Magnetic moments of Ho2FeSi2 (C2/m)

The starting structure is Materials Project mp-1207028.

VASP relaxed the atoms and the lattice in PBE, with PBE PAW potentials (Si, Fe_pv, Ho_3), a 520 eV cutoff, Gaussian smearing of 0.1 eV and 7×7×3 k-points along the computed cell's own vectors. The spins are collinear and spin–orbit coupling is left out, so no moment has an orbital part. An atom's moment is the part within a sphere round it, so the atoms' moments needn't add up to the cell's. In a test, a search of spin orders like the one below ended with antiparallel spins for three in four known antiferromagnets, and with parallel ones for seven in eight ferromagnets.

Computing times, on virtual CPUs of a shared server
Method | k-points | Work | Runs | Total CPU time
PBE (VASP) | 7×7×3 | 1 cell of 10 atoms, relaxed | 8 | 8.7 h
A total includes any relaxation, mostly from another method's geometry, and further runs for band edges, spin states, other properties or references, whose cells and meshes can differ.

The 4f electrons of Ho are frozen in the core, as in Ho³⁺, so no computed moment includes theirs. By Hund's rules the free ion has 10 μB, from spin and orbit together, and a crystal's field can lower that. The PBE formation energy is against the pure elements, each relaxed by the same method, and has no fitted corrections. In a test on known compounds, such values lay typically 0.05 eV per atom from measured enthalpies, and over 0.18 in one case of ten. It doesn't show whether the crystal is stable against other compounds.

The crystal is monoclinic, C2/m (No. 12), with a = 10.439 Å, b = 4.124 Å, c = 9.915 Å, β = 119.3°. These and the sites are of the conventional cell, and the computed one has 10 atoms.

Element | Site | Position | Spin moment in PBE, without the 4f electrons of Ho (μB)
Si | 4i | 0.3454, 0, 0.4358 | 0.00
Si | 4i | 1/2, 0, 0.1270 | 0.00
Fe | 4i | 0.2716, 0, 0.6237 | 0.00
Ho | 4i | 0.0011, 0, 0.6721 | 0.00
Ho | 4i | 0.1884, 0, 0.1081 | 0.00

Property | Method and value
Net spin moment of the 10-atom cell, without the 4f electrons of Ho | PBE gives 0.00 μB
Formation energy | PBE gives −0.713 eV/atom
Volume | PBE gives 18.61 Å³ per atom

In PBE the state given has no atom with a moment of 0.1 μB or more, and no gap or one of under 0.1 eV. Its spins started with sizes of 3 μB on Fe. The crystal was first relaxed from a start with parallel spins, and two other patterns of signs were then tried at that geometry. The first state is the one given. The nearest other had antiparallel spins that cancel, and lay within 1 meV per atom of Fe of it, above or below. So small a difference leaves the true order open. The relaxation kept the symmetry of the atoms and their starting spins. Any distortions of under 0.02 Å were then averaged out.